Relaxed structures: Cu

Films of Cu with (110) faces were cut to different thicknesses. Each has the bulk's composition, and bare surfaces. The in-plane lattice was held at the bulk's, and all atoms relaxed.

The (110) surface of Cu (Fm-3m), 8.8 Å film, relaxed in PBEsol (GPAW):
7
Lattice="3.5783 0 0 0 2.5302 0 0 0 20.5649" pbc="T T F"
Cu 1.789 1.265 6.577
Cu 0 0 7.716
Cu 1.789 1.265 9.03
Cu 0 0 10.282
Cu 1.789 1.265 11.535
Cu 0 0 12.849
Cu 1.789 1.265 13.988

The (110) surface of Cu (Fm-3m), 13.9 Å film, relaxed in PBEsol (GPAW):
11
Lattice="3.5783 0 0 0 2.5302 0 0 0 25.6082" pbc="T T F"
Cu 1.789 1.265 6.572
Cu 0 0 7.714
Cu 1.789 1.265 9.027
Cu 0 0 10.273
Cu 1.789 1.265 11.544
Cu 0 0 12.804
Cu 1.789 1.265 14.064
Cu 0 0 15.335
Cu 1.789 1.265 16.581
Cu 0 0 17.894
Cu 1.789 1.265 19.036

The (110) surface of Cu (Fm-3m), 18.9 Å film, relaxed in PBEsol (GPAW):
15
Lattice="3.5783 0 0 0 2.5302 0 0 0 30.6514" pbc="T T F"
Cu 1.789 1.265 6.561
Cu 0 0 7.702
Cu 1.789 1.265 9.013
Cu 0 0 10.261
Cu 1.789 1.265 11.533
Cu 0 0 12.797
Cu 1.789 1.265 14.06
Cu 0 0 15.326
Cu 1.789 1.265 16.591
Cu 0 0 17.854
Cu 1.789 1.265 19.118
Cu 0 0 20.39
Cu 1.789 1.265 21.638
Cu 0 0 22.949
Cu 1.789 1.265 24.091
